Hexagonal Nb2GeSn from first principles

This crystal was built from Si2GeSn (P-6m2; itself made from Ge by substitution) by replacing Si by Nb.

How was it computed?
PBEsol: plane-wave DFT, gave the structure
PET-MAD-S 1.6: machine-learned potential, relaxed for itself
r2SCAN: meta-GGA DFT, relaxed for itself

Computing times, on virtual CPUs of a shared Intel Xeon (Granite Rapids) server
Method | k-points | One run
PBEsol | 10×10×3 | 1.9 min on 1 CPU
r2SCAN | 10×10×3 | 68 s on 1 CPU
PET-MAD-S 1.6 | n/a | under 1 s on 1 CPU
One run is the wall time to compute the 8-atom cell from scratch, at fixed geometry with those k-points, plus any analysis of its bands, orbitals and charges, which differs between methods.

A machine-learned potential finds that this structure, once disturbed, distorts and gains at least 891 meV per atom. The density of states is a broadened average over interpolated bands, and can be 20% or more from the value at the Fermi level itself.

Where are the atoms?
The crystal is hexagonal (P-6m2). Its primitive cell in fractional coordinates:
a, b, c = 4.311, 4.311, 12.635 Å; α, β, γ = 90°, 90°, 120°
Nb 0 0 0.1015
Nb 0 0 0.8985
Nb 0.3333 0.6667 0.1231
Nb 0.3333 0.6667 0.8769
Ge 0.6667 0.3333 0.4021
Ge 0.6667 0.3333 0.5979
Sn 0 0 0.3179
Sn 0 0 0.6821

What does the calculation predict?
Method | Formation energy (eV/atom) | Volume per atom (Å³) | Density of states at E_F (states/eV per atom)
PBEsol | 1.041 | 25.42 | 0.87
PET-MAD-S 1.6 | 1.075 | 26.05 | n/a
r2SCAN | 1.033 | 25.99 | 0.72

It has no band gap in PBEsol, and the states at the Fermi level are mainly Nb d.

What is known of its stability?
At 0 K, PET-MAD-S 1.6 finds it unstable, with imaginary vibration at the zone centre (down to 77i cm⁻¹). In PBEsol it is unstable against its elements.